Crystal record: NaPd2 (Fd-3m)

This crystal was modelled from NaPt2 (Fd-3m) by replacing Pt by Pd.

Method
We optimised the atoms and lattice with plane-wave r2SCAN in our DFT code, keeping the symmetry. For comparison we relaxed it with the hybrid HSE06 (our DFT code).

Computing times, on virtual CPUs of a shared AMD EPYC server
Method | k-points | One run
r2SCAN (our DFT code) | 9×9×9 | 42 s on 1 CPU
r2SCAN+SOC (our DFT code) | 9×9×9 | 70 s on 1 CPU
MS-PBEl (VASP) | 9×9×9 | not given
HSE06 (our DFT code) | 7×7×7 | 56 s on 6 CPUs
HISS (our DFT code) | 7×7×7 | 97 s on 6 CPUs
One run is the wall time to compute the 6-atom cell from scratch, at fixed geometry with those k-points, plus any analysis of its bands, orbitals and charges, which differs between methods.

The plasma energy is the unscreened one, from the bands' slopes on the Fermi surface, which was sampled on a fine grid of its own, and not on the k-mesh. It is not the plasmon's energy, which is shifted by transitions between bands. Among metals that have been measured, Drude fits to optical data mostly come within 10% of such values for simple and noble metals. They are up to about 40% lower for transition metals and their compounds, and lower still for strongly correlated ones. The resistivity is only the part that phonons cause in a perfect, ordered crystal, by the Boltzmann equation with harmonic phonons and no thermal expansion. In tests, half of 74 compounds measured 1.1 to 2 times r2SCAN's value, or 1.2 to 2.1 times PBEsol's, in part from their defects. A quarter measured more, carbides often several times as much, and a few about a third less than was computed. HSE06 tends to make a metal's bands too wide and its moments too large, so a GGA is often nearer to measurement.

Properties
Property | r2SCAN | HSE06
Formation energy (eV/atom) | −0.181 | −0.223
Volume per atom (Å³) | 17.71 | 17.96
Resistivity from phonons at 300 K (mean over directions), in μΩ cm | 9.41 | n/a
Drude plasma energy (mean over directions), in eV | 5.08 | n/a

It has no band gap in r2SCAN, and the states at the Fermi level are mainly Pd d. It has none in HSE06 or HISS either.

Stability
At 0 K, r2SCAN finds no imaginary vibration in a supercell of 48 atoms.

Structure
The crystal is cubic (Fd-3m). Its primitive cell in JSON:
{"lattice_angstrom": [[0.0, 3.7592, 3.7592], [3.7592, 0.0, 3.7592], [3.7592, 3.7592, 0.0]], "species": ["Na", "Na", "Pd", "Pd", "Pd", "Pd"], "fractional": [[0.75, 0.75, 0.75], [0.5, 0.5, 0.5], [0.125, 0.125, 0.125], [0.625, 0.125, 0.125], [0.125, 0.125, 0.625], [0.125, 0.625, 0.125]]}